Computed properties of Ru3Ni2 (P-3m1)

The starting structure is that of Pt2Al3 (P-3m1), with Al replaced by Ru and Pt replaced by Ni.

We optimised the atoms and lattice with plane-wave PBE in Quantum ESPRESSO, keeping the symmetry. We then ran r2SCAN (VASP) on the result. For comparison we relaxed it with the machine-learned potential MACE-MPA-0.

Computing times, on virtual CPUs of a shared server
Method | k-points | One run
PBE (Quantum ESPRESSO) | 11×11×8 | 2.1 min on 6 CPUs
r2SCAN (VASP) | 11×11×8 | not given
MACE-MPA-0 | n/a | under 1 s on 1 CPU
One run is the wall time to compute the 5-atom cell from scratch, at fixed geometry with those k-points, plus any analysis of its bands, orbitals and charges, which differs between methods.

A machine-learned potential finds that this structure, once disturbed, distorts and gains at least 501 meV per atom. The density of states is a broadened average over interpolated bands, and can be 20% or more from the value at the Fermi level itself. The properties listed below are for a state with no moment on Ni.

{"space_group": "P-3m1 (No. 164)", "abc_angstrom": [3.991, 3.991, 5.007], "angles": [90, 90, 120], "sites": [["Ni", "2d", 0.3333, 0.6667, 0.1299], ["Ru", "1a", 0, 0, 0], ["Ru", "2d", 0.6667, 0.3333, 0.3848]]}

At 0 K, MACE-MPA-0 finds it unstable against strain. In PBE it is unstable against its elements.

Property | Method and value
Formation energy (eV/atom) | PBE gives 0.560, MACE-MPA-0 gives 0.555
Volume per atom (Å³) | PBE gives 13.81, MACE-MPA-0 gives 13.94
Density of states at E_F (states/eV per atom) | PBE gives 1.26, r2SCAN gives 1.12

It has no band gap in PBE, and the states at the Fermi level are mainly Ru d and Ni d.